Relaxed structures: GeBi2Te4

The amount of Br in a sheet of strained GeBi2Te4 was varied, by putting it in place of one Te atom (next to 6 Bi) in cells of 28 and 7 atoms. In each cell the atoms relaxed at a fixed lattice.

Br substituting for Te (next to 6 Bi) in a sheet of GeBi2Te4, under +3% of biaxial strain in its plane, 6.25% Br, spin-polarized, relaxed in PBE (GPAW):
28
Lattice="-8.9333 0 0 4.4666 -7.7365 0 0 0 24.2009" pbc="T T F"
Te -4.464 -7.735 6.6
Te -0.002 -7.735 6.6
Te -2.233 -3.871 6.6
Te 2.233 -3.868 6.562
Ge -4.483 -5.148 7.892
Ge 0.016 -5.148 7.892
Ge -6.7 -1.308 7.892
Ge -2.233 -1.289 7.91
Te -2.233 -6.447 10.095
Te 2.233 -6.442 10.074
Te -4.471 -2.581 10.074
Te 0.004 -2.581 10.074
Bi -4.449 -7.726 11.748
Bi -0.017 -7.726 11.748
Bi -2.233 -3.888 11.748
Bi 2.233 -3.868 11.822
Te -4.467 -5.158 13.833
Te 0 -5.158 13.833
Te -6.7 -1.289 13.833
Br -2.233 -1.289 13.885
Bi -2.233 -6.447 15.871
Bi 2.233 -6.426 15.902
Bi -4.485 -2.589 15.902
Bi 0.018 -2.589 15.902
Te 2.233 -3.868 17.537
Te -2.233 -3.87 17.57
Te -8.932 0.001 17.57
Te -4.468 0.001 17.57

Br substituting for Te (next to 6 Bi) in a sheet of GeBi2Te4, under +3% of biaxial strain in its plane, 25% Br, relaxed in PBE (GPAW):
7
Lattice="-4.4666 0 0 2.2333 -3.8682 0 0 0 24.2009" pbc="T T F"
Te 0 0 6.631
Ge -2.233 -1.289 7.909
Te 0 -2.579 10.052
Bi 0 0 11.653
Br -2.233 -1.289 13.904
Bi 0 -2.579 15.944
Te 0 0 17.541
